Relaxed structures: K

In pure K, every K atom was replaced by Na, Rb or Cs. Each began in the structure of K, and the atoms and the lattice relaxed within its symmetry.

K (Im-3m), relaxed in LDA (CP2K):
{"group": "Im-3m", "cell": {"a": 5.12}, "sites": [["K", "2a", 0, 0, 0]]}

Rb (Im-3m), relaxed in LDA (CP2K):
{"group": "Im-3m", "cell": {"a": 5.408}, "sites": [["Rb", "2a", 0, 0, 0]]}

Cs (Im-3m), unstable to distortion according to a learned potential, relaxed in LDA (CP2K):
{"group": "Im-3m", "cell": {"a": 5.853}, "sites": [["Cs", "2a", 0, 0, 0]]}
